Computed properties of Hf8Ta (I4/mmm)

This crystal was built from V8Mo (I4/mmm) by replacing Mo by Ta, then replacing V by Hf.

How was it computed?
Structure relaxed by r2SCAN in the program VASP. Also run on that structure: MVS (VASP). Relaxed separately: PBEsol (VASP) and the machine-learned potential MACE-MPA-0.

Computing times, on virtual CPUs of a shared Intel Xeon server
Method | k-points | One run
r2SCAN (VASP) | 11×11×11 | not given
r2SCAN (GPAW) | 11×11×11 | 15 min on 8 CPUs
PBEsol (VASP) | 11×11×11 | not given
MVS (VASP) | 11×11×11 | not given
MACE-MPA-0 | n/a | under 1 s on 1 CPU
One run is the wall time to compute the 9-atom cell from scratch, at fixed geometry with those k-points, plus any analysis of its bands, orbitals and charges, which differs between methods.

The cell's proportions changed by 42% as it relaxed. MVS is the meta-GGA “made very simple”, a forerunner of SCAN. The density of states is a broadened average over interpolated bands, and can be 20% or more from the value at the Fermi level itself.

Where are the atoms?
data_Hf8Ta
_symmetry_space_group_name_H-M 'I4/mmm'
_symmetry_Int_Tables_number 139
_cell_length_a 9.413
_cell_length_b 9.413
_cell_length_c 4.431
_cell_angle_alpha 90
_cell_angle_beta 90
_cell_angle_gamma 90
loop_
_atom_site_label
_atom_site_fract_x
_atom_site_fract_y
_atom_site_fract_z
Hf1 0.3361 0.3361 0
Hf2 0 0.3322 0
Ta1 0 0 0

What does the calculation predict?
Property | Method and value
Formation energy (eV/atom) | r2SCAN gives 0.122, PBEsol gives 0.110, MACE-MPA-0 gives 0.103
Volume per atom (Å³) | r2SCAN gives 21.81, PBEsol gives 21.04, MACE-MPA-0 gives 21.78
Bulk modulus (GPa) | MACE-MPA-0 gives 120
Density of states at E_F (states/eV per atom) | r2SCAN gives 1.33, PBEsol gives 1.42, MVS gives 1.12

It has no band gap in r2SCAN, and the states at the Fermi level are mainly Hf d.

What is known of its stability?
At 0 K, MACE-MPA-0 finds no imaginary vibration in a supercell of 18 atoms. In r2SCAN it is unstable against its elements.